NiSnPd3Al (P-6m2)

This crystal was built from NiAuCu3In (P-6m2; itself made from Cu2In by substitution) by replacing Cu by Pd, then replacing In by Al, then replacing Au by Sn.

PBEsol: plane-wave DFT (VASP), gave the structure
HSE06: hybrid DFT (VASP), at the PBEsol geometry
PET-OMat-S: machine-learned potential, relaxed for itself
r2SCAN: meta-GGA DFT (GPAW), relaxed for itself

Computing times, on virtual CPUs of a shared Intel Xeon server
Method | k-points | One run
PBEsol (VASP) | 9×9×7 | not given
r2SCAN (GPAW) | 9×9×7 | 3 min on 8 CPUs
TASK (VASP) | 9×9×7 | not given
HSE06 (VASP) | 8×8×6 | not given
HSE12s (VASP) | 8×8×6 | not given
RPA@r2SCAN (VASP) | n/a | not given
PET-OMat-S | n/a | under 1 s on 1 CPU
One run is the wall time to compute the 6-atom cell from scratch, at fixed geometry with those k-points, plus any analysis of its bands, orbitals and charges, which differs between methods. HSE06 (VASP) takes its exact exchange from every second k-point along each axis. The RPA's time for a cell covers about twenty starts of its program, on the primitive cell and several k-meshes, which count as one run.

A machine-learned potential finds that this structure, once disturbed, distorts and gains at least 55 meV per atom. The properties listed below are for a state with no moment on Ni. HSE06 tends to make a metal's bands too wide and its moments too large, so a GGA is often nearer to measurement. The density of states is a broadened average over interpolated bands, and can be 20% or more from the value at the Fermi level itself.

data_NiSnPd3Al
_symmetry_space_group_name_H-M 'P-6m2'
_symmetry_Int_Tables_number 187
_cell_length_a 4.342
_cell_length_b 4.342
_cell_length_c 5.424
_cell_angle_alpha 90
_cell_angle_beta 90
_cell_angle_gamma 120
loop_
_atom_site_label
_atom_site_fract_x
_atom_site_fract_y
_atom_site_fract_z
Ni1 0.6667 0.3333 0
Pd1 0 0 0.2406
Pd2 0.3333 0.6667 0.5
Al1 0.3333 0.6667 0
Sn1 0.6667 0.3333 0.5

Property | PBEsol | HSE06 | PET-OMat-S | r2SCAN
Formation energy (eV/atom) | −0.522 | n/a | −0.490 | −0.464
Volume per atom (Å³) | 14.76 | n/a | 15.40 | 15.06
Bulk modulus (GPa) | n/a | n/a | 148 | n/a
Density of states at E_F (states/eV per atom) | 0.45 | 0.31 | n/a | 0.44

It has no band gap in PBEsol, and the states at the Fermi level are mainly Pd d and Ni d. It has none in HSE06 or HSE12s either.

At 0 K, PET-OMat-S finds it unstable, with imaginary vibration at the zone centre (down to 36i cm⁻¹). The RPA's numerical error is about 5 meV per atom in a crystal with a clear gap and 15 in one without, or at times three times that, so it doesn't resolve smaller differences. Its formation energies count from magnetic elements whose own energies can be 0.1 to 0.2 eV per atom off. In RPA@r2SCAN (VASP), at the PBEsol geometry and so with some strain energy, this crystal's formation energy from the elements is −0.535 eV/atom.